Relaxed structures: TlSe

In TlSe, every Tl atom was replaced by Al, Ga or In. Each began in the structure of TlSe, and the atoms and the lattice relaxed within its symmetry.

TlSe (I4/mcm), relaxed in vdW-DF-C09 (SIESTA):
{"group": "I4/mcm", "cell": {"a": 7.958, "c": 7.072}, "sites": [["Se", "8h", 0.187, 0.313, 0], ["Tl", "4a", 0, 0, 0.25], ["Tl", "4b", 0, 0.5, 0.25]]}

AlSe (I4/mcm), unstable to distortion according to a learned potential, relaxed in r2SCAN (VASP):
{"group": "I4/mcm", "cell": {"a": 7.957, "c": 6.021}, "sites": [["Al", "4a", 0, 0, 0.25], ["Al", "4b", 0, 0.5, 0.25], ["Se", "8h", 0.1653, 0.3347, 0.5]]}

AlSe (I4/mcm), unstable to distortion according to a learned potential, relaxed in PBEsol (VASP):
{"group": "I4/mcm", "cell": {"a": 7.644, "c": 6.035}, "sites": [["Al", "4a", 0, 0, 0.25], ["Al", "4b", 0, 0.5, 0.25], ["Se", "8h", 0.1735, 0.3265, 0.5]]}

GaSe (I4/mcm), unstable to distortion according to a learned potential, relaxed in r2SCAN (VASP):
{"group": "I4/mcm", "cell": {"a": 7.792, "c": 6.266}, "sites": [["Ga", "4a", 0, 0, 0.25], ["Ga", "4b", 0, 0.5, 0.25], ["Se", "8h", 0.1684, 0.3316, 0.5]]}

InSe (I4/mcm), unstable to distortion according to a learned potential, relaxed in LDA (GPAW):
{"group": "I4/mcm", "cell": {"a": 7.807, "c": 6.639}, "sites": [["In", "4a", 0, 0, 0.25], ["In", "4b", 0, 0.5, 0.25], ["Se", "8h", 0.1807, 0.3193, 0]]}

InSe (I4/mcm), unstable to distortion according to a learned potential, relaxed in vdW-DF-C09 (SIESTA):
{"group": "I4/mcm", "cell": {"a": 7.992, "c": 6.834}, "sites": [["In", "4a", 0, 0, 0.25], ["In", "4b", 0, 0.5, 0.25], ["Se", "8h", 0.1795, 0.3205, 0]]}
